Relaxed structures: CdPdPt2O6

In CdPdPt2O6, one Cd atom in 4 was replaced by Al, Hg or Bi. All runs used one cell of 40 atoms, in which the atoms and the lattice relaxed.

CdPdPt2O6 (Cmmm), relaxed in r2SCAN:
{"group": "Cmmm", "cell": {"a": 7.217, "b": 10.22, "c": 3.168}, "sites": [["Cd", "2a", 0, 0, 0], ["O", "4j", 0, 0.1628, 0.5], ["O", "8p", 0.2065, 0.37, 0], ["Pd", "2b", 0, 0.5, 0], ["Pt", "4f", 0.25, 0.25, 0.5]]}

CdPdPt2O6 (Cmmm), relaxed in PBEsol:
{"group": "Cmmm", "cell": {"a": 7.191, "b": 10.168, "c": 3.164}, "sites": [["Cd", "2a", 0, 0, 0], ["O", "4j", 0, 0.1626, 0.5], ["O", "8p", 0.2067, 0.3704, 0], ["Pd", "2b", 0, 0.5, 0], ["Pt", "4f", 0.25, 0.25, 0.5]]}

CdPdPt2O6 (Cmmm), relaxed in r2SCAN+SOC:
{"group": "Cmmm", "cell": {"a": 7.218, "b": 10.226, "c": 3.171}, "sites": [["Cd", "2a", 0, 0, 0], ["O", "4j", 0, 0.1629, 0.5], ["O", "8p", 0.2063, 0.37, 0], ["Pd", "2b", 0, 0.5, 0], ["Pt", "4f", 0.25, 0.25, 0.5]]}

CdPdPt2O6 (Cmmm), relaxed in HSE03:
{"group": "Cmmm", "cell": {"a": 7.188, "b": 10.199, "c": 3.152}, "sites": [["Cd", "2a", 0, 0, 0], ["O", "4j", 0, 0.1637, 0.5], ["O", "8p", 0.2046, 0.3687, 0], ["Pd", "2b", 0, 0.5, 0], ["Pt", "4f", 0.25, 0.25, 0.5]]}

CdPdPt2O6 (Cmmm), relaxed in HSE06:
{"group": "Cmmm", "cell": {"a": 7.183, "b": 10.195, "c": 3.149}, "sites": [["Cd", "2a", 0, 0, 0], ["O", "4j", 0, 0.1638, 0.5], ["O", "8p", 0.2046, 0.3686, 0], ["Pd", "2b", 0, 0.5, 0], ["Pt", "4f", 0.25, 0.25, 0.5]]}

Al substituting for Cd in CdPdPt2O6 (Cmmm), 1 in 4, relaxed in r2SCAN:
{"group": "Immm", "cell": {"a": 7.125, "b": 10.076, "c": 12.851}, "sites": [["Al", "2a", 0, 0, 0], ["Cd", "2c", 0, 0, 0.5], ["Cd", "4i", 0, 0, 0.2537], ["O", "8l", 0, 0.1413, 0.1119], ["O", "8l", 0, 0.1655, 0.3739], ["O", "8n", 0.2058, 0.3645, 0], ["O", "8n", 0.2128, 0.3773, 0.5], ["O", "16o", 0.2073, 0.3689, 0.2466], ["Pd", "2b", 0, 0.5, 0.5], ["Pd", "2d", 0, 0.5, 0], ["Pd", "4j", 0, 0.5, 0.2456], ["Pt", "16o", 0.2491, 0.2433, 0.1242]]}

Al substituting for Cd in CdPdPt2O6 (Cmmm), 1 in 4, relaxed in PBEsol:
{"group": "Immm", "cell": {"a": 7.097, "b": 10.029, "c": 12.835}, "sites": [["Al", "2a", 0, 0, 0], ["Cd", "2c", 0, 0, 0.5], ["Cd", "4i", 0, 0, 0.2539], ["O", "8l", 0, 0.1423, 0.1128], ["O", "8l", 0, 0.165, 0.3739], ["O", "8n", 0.206, 0.365, 0], ["O", "8n", 0.2137, 0.3776, 0.5], ["O", "16o", 0.2077, 0.3692, 0.2467], ["Pd", "2b", 0, 0.5, 0.5], ["Pd", "2d", 0, 0.5, 0], ["Pd", "4j", 0, 0.5, 0.2458], ["Pt", "16o", 0.249, 0.2435, 0.1243]]}

Al substituting for Cd in CdPdPt2O6 (Cmmm), 1 in 4, relaxed in r2SCAN+SOC:
{"group": "Immm", "cell": {"a": 7.13, "b": 10.082, "c": 12.853}, "sites": [["Al", "2a", 0, 0, 0], ["Cd", "2c", 0, 0, 0.5], ["Cd", "4i", 0, 0, 0.2538], ["O", "8l", 0, 0.1412, 0.1119], ["O", "8l", 0, 0.1656, 0.3739], ["O", "8n", 0.2056, 0.3644, 0], ["O", "8n", 0.2126, 0.3772, 0.5], ["O", "16o", 0.2072, 0.3688, 0.2465], ["Pd", "2b", 0, 0.5, 0.5], ["Pd", "2d", 0, 0.5, 0], ["Pd", "4j", 0, 0.5, 0.2455], ["Pt", "16o", 0.249, 0.2433, 0.1242]]}

Hg substituting for Cd in CdPdPt2O6 (Cmmm), 1 in 4, relaxed in r2SCAN:
{"group": "Immm", "cell": {"a": 7.233, "b": 10.263, "c": 12.65}, "sites": [["Cd", "2c", 0, 0, 0.5], ["Cd", "4i", 0, 0, 0.2482], ["Hg", "2a", 0, 0, 0], ["O", "8l", 0, 0.1619, 0.3746], ["O", "8l", 0, 0.1674, 0.1269], ["O", "8n", 0.2032, 0.3674, 0.5], ["O", "8n", 0.207, 0.3713, 0], ["O", "16o", 0.2062, 0.3701, 0.2508], ["Pd", "2b", 0, 0.5, 0.5], ["Pd", "2d", 0, 0.5, 0], ["Pd", "4j", 0, 0.5, 0.2509], ["Pt", "16o", 0.2493, 0.2484, 0.3749]]}

Hg substituting for Cd in CdPdPt2O6 (Cmmm), 1 in 4, relaxed in PBEsol:
{"group": "Immm", "cell": {"a": 7.206, "b": 10.212, "c": 12.631}, "sites": [["Cd", "2c", 0, 0, 0.5], ["Cd", "4i", 0, 0, 0.2482], ["Hg", "2a", 0, 0, 0], ["O", "8l", 0, 0.1617, 0.3746], ["O", "8l", 0, 0.1671, 0.127], ["O", "8n", 0.2037, 0.3679, 0.5], ["O", "8n", 0.2072, 0.3716, 0], ["O", "16o", 0.2065, 0.3705, 0.2508], ["Pd", "2b", 0, 0.5, 0.5], ["Pd", "2d", 0, 0.5, 0], ["Pd", "4j", 0, 0.5, 0.2509], ["Pt", "16o", 0.2493, 0.2485, 0.3749]]}

Hg substituting for Cd in CdPdPt2O6 (Cmmm), 1 in 4, relaxed in r2SCAN+SOC:
{"group": "Immm", "cell": {"a": 7.233, "b": 10.27, "c": 12.657}, "sites": [["Cd", "2c", 0, 0, 0.5], ["Cd", "4i", 0, 0, 0.248], ["Hg", "2a", 0, 0, 0], ["O", "8l", 0, 0.1619, 0.3745], ["O", "8l", 0, 0.1674, 0.1267], ["O", "8n", 0.203, 0.3674, 0.5], ["O", "8n", 0.2068, 0.3712, 0], ["O", "16o", 0.2061, 0.3701, 0.2508], ["Pd", "2b", 0, 0.5, 0.5], ["Pd", "2d", 0, 0.5, 0], ["Pd", "4j", 0, 0.5, 0.2509], ["Pt", "16o", 0.2493, 0.2484, 0.3749]]}

Hg substituting for Cd in CdPdPt2O6 (Cmmm), 1 in 4, relaxed in HSE03:
{"group": "Immm", "cell": {"a": 7.2, "b": 10.237, "c": 12.59}, "sites": [["Cd", "2c", 0, 0, 0.5], ["Cd", "4i", 0, 0, 0.2485], ["Hg", "2a", 0, 0, 0], ["O", "8l", 0, 0.1628, 0.3746], ["O", "8l", 0, 0.1675, 0.1264], ["O", "8n", 0.2018, 0.3664, 0.5], ["O", "8n", 0.2051, 0.3697, 0], ["O", "16o", 0.2044, 0.3687, 0.2507], ["Pd", "2b", 0, 0.5, 0.5], ["Pd", "2d", 0, 0.5, 0], ["Pd", "4j", 0, 0.5, 0.2508], ["Pt", "16o", 0.2494, 0.2487, 0.3749]]}

Hg substituting for Cd in CdPdPt2O6 (Cmmm), 1 in 4, relaxed in HSE06:
{"group": "Immm", "cell": {"a": 7.194, "b": 10.232, "c": 12.579}, "sites": [["Cd", "2c", 0, 0, 0.5], ["Cd", "4i", 0, 0, 0.2485], ["Hg", "2a", 0, 0, 0], ["O", "8l", 0, 0.1629, 0.3746], ["O", "8l", 0, 0.1675, 0.1264], ["O", "8n", 0.2017, 0.3664, 0.5], ["O", "8n", 0.205, 0.3697, 0], ["O", "16o", 0.2044, 0.3687, 0.2507], ["Pd", "2b", 0, 0.5, 0.5], ["Pd", "2d", 0, 0.5, 0], ["Pd", "4j", 0, 0.5, 0.2507], ["Pt", "16o", 0.2494, 0.2487, 0.3749]]}

Bi substituting for Cd in CdPdPt2O6 (Cmmm), 1 in 4, relaxed in r2SCAN:
{"group": "Immm", "cell": {"a": 7.215, "b": 10.275, "c": 12.864}, "sites": [["Bi", "2a", 0, 0, 0], ["Cd", "2c", 0, 0, 0.5], ["Cd", "4i", 0, 0, 0.2542], ["O", "8l", 0, 0.1614, 0.3759], ["O", "8l", 0, 0.1649, 0.128], ["O", "8n", 0.2039, 0.3676, 0.5], ["O", "8n", 0.2059, 0.3695, 0], ["O", "16o", 0.2055, 0.3689, 0.2503], ["Pd", "2b", 0, 0.5, 0.5], ["Pd", "2d", 0, 0.5, 0], ["Pd", "4j", 0, 0.5, 0.2498], ["Pt", "16o", 0.2489, 0.2485, 0.3743]]}

Bi substituting for Cd in CdPdPt2O6 (Cmmm), 1 in 4, relaxed in PBEsol:
{"group": "Immm", "cell": {"a": 7.19, "b": 10.221, "c": 12.843}, "sites": [["Bi", "2a", 0, 0, 0], ["Cd", "2c", 0, 0, 0.5], ["Cd", "4i", 0, 0, 0.2541], ["O", "8l", 0, 0.1612, 0.376], ["O", "8l", 0, 0.165, 0.1281], ["O", "8n", 0.2038, 0.3678, 0.5], ["O", "8n", 0.2061, 0.3699, 0], ["O", "16o", 0.2057, 0.3693, 0.2503], ["Pd", "2b", 0, 0.5, 0.5], ["Pd", "2d", 0, 0.5, 0], ["Pd", "4j", 0, 0.5, 0.2499], ["Pt", "16o", 0.2489, 0.2484, 0.3743]]}

Bi substituting for Cd in CdPdPt2O6 (Cmmm), 1 in 4, relaxed in r2SCAN+SOC:
{"group": "Immm", "cell": {"a": 7.219, "b": 10.287, "c": 12.864}, "sites": [["Bi", "2a", 0, 0, 0], ["Cd", "2c", 0, 0, 0.5], ["Cd", "4i", 0, 0, 0.2539], ["O", "8l", 0, 0.1614, 0.3758], ["O", "8l", 0, 0.1656, 0.1282], ["O", "8n", 0.2034, 0.3672, 0.5], ["O", "8n", 0.2058, 0.3696, 0], ["O", "16o", 0.2054, 0.3689, 0.2504], ["Pd", "2b", 0, 0.5, 0.5], ["Pd", "2d", 0, 0.5, 0], ["Pd", "4j", 0, 0.5, 0.25], ["Pt", "16o", 0.2489, 0.2483, 0.3743]]}

Bi substituting for Cd in CdPdPt2O6 (Cmmm), 1 in 4, relaxed in HSE06:
{"group": "Immm", "cell": {"a": 7.19, "b": 10.252, "c": 12.768}, "sites": [["Bi", "2a", 0, 0, 0], ["Cd", "2c", 0, 0, 0.5], ["Cd", "4i", 0, 0, 0.2541], ["O", "8l", 0, 0.1624, 0.3757], ["O", "8l", 0, 0.1658, 0.1275], ["O", "8n", 0.2031, 0.3672, 0.5], ["O", "8n", 0.204, 0.3679, 0], ["O", "16o", 0.2038, 0.3676, 0.2502], ["Pd", "2b", 0, 0.5, 0.5], ["Pd", "2d", 0, 0.5, 0], ["Pd", "4j", 0, 0.5, 0.2499], ["Pt", "16o", 0.2489, 0.2486, 0.3743]]}
